Crystal record: TiRhNiAl (P4mm)

This crystal was modelled from TiRhCoAl (P4mm; itself made from TiCo2Al by substitution) by replacing Co by Ni.

The geometry is from PBEsol (VASP, 450 eV cutoff) under symmetry constraints. Single-point runs followed with r2SCAN (VASP). Values from the machine-learned potential PET-OMat-S follow a separate relaxation.

Computing times, on virtual CPUs of a shared server
Method | k-points | One run
PBEsol (VASP) | 12×12×6 | 1.7 min on 1 CPU
r2SCAN (VASP) | 12×12×6 | 6.4 min on 2 CPUs
PET-OMat-S | n/a | under 1 s on 1 CPU
One run is the wall time to compute the 4-atom cell from scratch, at fixed geometry with those k-points, plus any analysis of its bands, orbitals and charges, which differs between methods.

The density of states is a broadened average over interpolated bands, and can be 20% or more from the value at the Fermi level itself. The properties listed below are for a state with no moment on Ni. The Fermi velocity is from interpolated bands, which at times puts it 10 to 20% too low.

The crystal is tetragonal (P4mm). Its primitive cell in extended XYZ format, in Å:
4
Lattice="2.93 0 0 0 2.93 0 0 0 6.1372" pbc="T T T"
Al 0 0 0.066
Ti 0 0 3.015
Ni 1.465 1.465 1.488
Rh 1.465 1.465 4.636

Property | PBEsol | PET-OMat-S | r2SCAN
Formation energy (eV/atom) | −0.726 | −0.716 | n/a
Volume per atom (Å³) | 13.17 | 13.58 | n/a
Bulk modulus (GPa) | n/a | 170 | n/a
Density of states at E_F (states/eV per atom) | 0.88 | n/a | 0.76
Mean Fermi velocity (10⁵ m/s) | 3.1 | n/a | 3.4

It has no band gap in PBEsol, and the states at the Fermi level are mainly Ti d and Ni d.

At 0 K, PET-OMat-S finds no imaginary vibration in a supercell of 16 atoms.